Tetragonal Mo2Pt3Au3 from first principles

The starting structure is that of MoPt3 (Pm-3m), with half of the Pt replaced by Au in one ordered arrangement.

VASP relaxed the cell in PBE, with PBE PAW potentials (Mo_sv, Pt, Au), a 450 eV cutoff, Gaussian smearing of 0.1 eV. A copy was also relaxed with the machine-learned potential PET-MAD-S 1.6.

Computing times, on virtual CPUs of a shared server
Method | k-points | One run
PBE (VASP) | 9×9×4 | not given
r2SCAN (Quantum ESPRESSO) | 9×9×4 | 8 min on 8 CPUs
PET-MAD-S 1.6 | n/a | under 1 s on 1 CPU
One run is the wall time to compute the 8-atom cell from scratch, at fixed geometry with those k-points, plus any analysis of its bands, orbitals and charges, which differs between methods.

The density of states is a broadened average over interpolated bands, and can be 20% or more from the value at the Fermi level itself.

data_Mo2Pt3Au3
_symmetry_space_group_name_H-M 'P4mm'
_symmetry_Int_Tables_number 99
_cell_length_a 3.996
_cell_length_b 3.996
_cell_length_c 8.253
_cell_angle_alpha 90
_cell_angle_beta 90
_cell_angle_gamma 90
loop_
_atom_site_label
_atom_site_fract_x
_atom_site_fract_y
_atom_site_fract_z
Mo1 0 0 0.0088
Mo2 0 0 0.486
Pt1 0 0.5 0.2464
Pt2 0.5 0.5 0.0181
Au1 0 0.5 0.7533
Au2 0.5 0.5 0.4877

Formation energy (eV/atom): PBE gives 0.230, PET-MAD-S 1.6 gives 0.245
Bulk modulus (GPa): PBE gives 201, PET-MAD-S 1.6 gives 194
Density of states within 0.4 eV of E_F (states/eV per atom): PBE gives 1.56
Shear modulus (GPa): PBE gives 25, PET-MAD-S 1.6 gives 26

At 0 K, PBE finds no imaginary vibration at the zone centre. In PBE it is unstable against its elements.